Tetragonal KAuRe2O8 from first principles

This crystal was built from AgAuRe2O8 (I-4; itself made from AgReO4 by substitution) by replacing Ag by Cu, then replacing Cu by K.

Our DFT code relaxed the cell in PBEsol, with our DFT code's soft PAW datasets, plane waves to 420 eV, Gaussian smearing of 0.02 eV. That geometry also served for the hybrid HSE06 (our DFT code). A copy was also relaxed with the machine-learned potential SevenNet-l3i5.

Computing times, on virtual CPUs of a shared Intel Xeon (Granite Rapids) server
Method | k-points | One run
PBEsol (our DFT code) | 6×6×6 | 2.3 min on 1 CPU
r2SCAN+rVV10 (VASP) | 6×6×6 | not given
HSE06 (our DFT code) | 3×3×3 | 92 s on 4 CPUs
SevenNet-l3i5 | n/a | under 1 s on 1 CPU
One run is the wall time to compute the 12-atom cell from scratch, at fixed geometry with those k-points, plus any analysis of its bands, orbitals and charges, which differs between methods.

A machine-learned potential finds that this structure, once disturbed, distorts and gains at least 41 meV per atom. The HSE06 k-mesh misses a band edge, which was reached by a step of 0.22 eV along the PBEsol bands. Spin-orbit coupling is left out of the properties listed below, though the crystal holds Re.

The crystal is tetragonal (I-4). Its primitive cell in POSCAR format:
KAuRe2O8
1.0
-2.7712 2.7712 5.8386
2.7712 -2.7712 5.8386
2.7712 2.7712 -5.8386
O K Re Au
8 1 2 1
Direct
0.6851 0.7963 0.6523
0.8106 0.9512 0.4293
0.5219 0.3813 0.5707
0.144 0.0328 0.3477
0.6187 0.1894 0.1406
0.2037 0.856 0.8888
0.9672 0.3149 0.1112
0.0488 0.4781 0.8594
0.5 0.5 0
0 0 0
0.75 0.25 0.5
0.25 0.75 0.5

At 0 K, PBEsol finds a vibration that is very soft or unstable.

Property | PBEsol | HSE06 | SevenNet-l3i5
Band gap (eV) | 1.32 | 2.81 | n/a
Formation energy (eV/atom) | −1.438 | n/a | −1.431
Volume per atom (Å³) | 14.95 | n/a | 16.76
Harmonic-mean electron mass (m_e) | 0.691 | n/a | n/a

In PBEsol the gap is nearly direct; the valence edge is mainly Au d and O p; the conduction edge is mainly Au s and Re d.